Mg2NaAlTe4 (I-42m)

This crystal was built from Mg2AgAlTe4 (I-42m) by replacing Ag by Na.

Structure relaxed by r2SCAN in our DFT code. Also run on that structure: TASK (VASP). Relaxed separately: PBEsol (our DFT code) and the machine-learned potential PET-OMAD-S.

Computing times, on virtual CPUs of a shared Intel Xeon server
Method | k-points | One run
r2SCAN (our DFT code) | 5×5×5 | 75 s on 1 CPU
PBEsol (our DFT code) | 5×5×5 | 52 s on 1 CPU
r2SCAN+D3(BJ) (GPAW) | 5×5×5 | not given
TASK (VASP) | 5×5×5 | not given
HSE06 (VASP) | 3×3×3 | not given
DD-PBE0 (VASP) | 3×3×3 | not given
PET-OMAD-S | n/a | under 1 s on 1 CPU
One run is the wall time to compute the 8-atom cell from scratch, at fixed geometry with those k-points, plus any analysis of its bands, orbitals and charges, which differs between methods. One run of DD-PBE0 (VASP) leaves out the run for its permittivity.

Spin-orbit coupling is left out of the properties listed below, though the crystal holds Te. TASK is a meta-GGA for band gaps, whose exchange depends strongly on the kinetic energy density, with LDA correlation.

The crystal is tetragonal (I-42m). Its primitive cell in POSCAR format:
Mg2NaAlTe4
1.0
-3.3727 3.3727 5.9786
3.3727 -3.3727 5.9786
3.3727 3.3727 -5.9786
Mg Al Na Te
2 1 1 4
Direct
0.25 0.75 0.5
0.75 0.25 0.5
0.5 0.5 0
0 0 0
0.1492 0.5976 0
0.4024 0.4024 0.5516
0.5976 0.1492 0
0.8508 0.8508 0.4484

Na has 4 Te at 3.04 Å; Mg has 4 Te at 2.82 Å; Al has 4 Te at 2.62 Å.

Property | r2SCAN | PBEsol | PET-OMAD-S | TASK
Band gap (eV) | 2.87 | 2.15 | n/a | 4.12
Formation energy (eV/atom) | −0.935 | −0.712 | −0.706 | n/a
Volume per atom (Å³) | 34.00 | 33.51 | 33.61 | n/a
Mean static permittivity | 7.3 | 8.1 | n/a | n/a
Bulk modulus (GPa) | n/a | 31 | 31 | n/a
Harmonic-mean electron mass (m_e) | 0.207 | 0.179 | n/a | 0.663
Harmonic-mean hole mass (m_e) | 0.52 | 0.43 | n/a | n/a
Long-wavelength refractive index | 2.24 | 2.38 | n/a | n/a
Shear modulus (GPa) | n/a | 9 | 9 | n/a

In r2SCAN the gap is direct; the valence edge is mainly Te p; the conduction edge is mainly Mg s and Te s. Local-orbital optB88-vdW in the program CP2K has no result, as it failed a test of convergence.

At 0 K, r2SCAN finds no imaginary vibration at the zone centre.